Relaxed structures: GaAl5As6

Hydrostatic pressure was applied to GaAl5As6. The atoms and the lattice relaxed at each pressure.

GaAl5As6 (Pmm2), at 0.5 GPa, relaxed in PBEsol (VASP):
{"group": "Pmm2", "cell": {"a": 4.01, "b": 12.03, "c": 5.655}, "sites": [["Al", "1c", 0.5, 0, 0.4998], ["Al", "2g", 0, 0.1669, 0.9998], ["Al", "2h", 0.5, 0.3336, 0.5001], ["As", "1a", 0, 0, 0.2498], ["As", "1d", 0.5, 0.5, 0.7506], ["As", "2g", 0, 0.3336, 0.2502], ["As", "2h", 0.5, 0.1667, 0.7497], ["Ga", "1b", 0, 0.5, 0.0002]]}

GaAl5As6 (Pmm2), at 1 GPa, relaxed in PBEsol (VASP):
{"group": "Pmm2", "cell": {"a": 4.001, "b": 12.003, "c": 5.642}, "sites": [["Al", "1c", 0.5, 0, 0.4998], ["Al", "2g", 0, 0.1669, 0.9998], ["Al", "2h", 0.5, 0.3336, 0.5001], ["As", "1a", 0, 0, 0.2498], ["As", "1d", 0.5, 0.5, 0.7506], ["As", "2g", 0, 0.3336, 0.2502], ["As", "2h", 0.5, 0.1667, 0.7497], ["Ga", "1b", 0, 0.5, 0.0002]]}

GaAl5As6 (Pmm2), at 2 GPa, relaxed in PBEsol (VASP):
{"group": "Pmm2", "cell": {"a": 3.984, "b": 11.953, "c": 5.618}, "sites": [["Al", "1c", 0.5, 0, 0.4998], ["Al", "2g", 0, 0.1669, 0.9998], ["Al", "2h", 0.5, 0.3336, 0.5001], ["As", "1a", 0, 0, 0.2498], ["As", "1d", 0.5, 0.5, 0.7506], ["As", "2g", 0, 0.3337, 0.2502], ["As", "2h", 0.5, 0.1667, 0.7497], ["Ga", "1b", 0, 0.5, 0.0001]]}
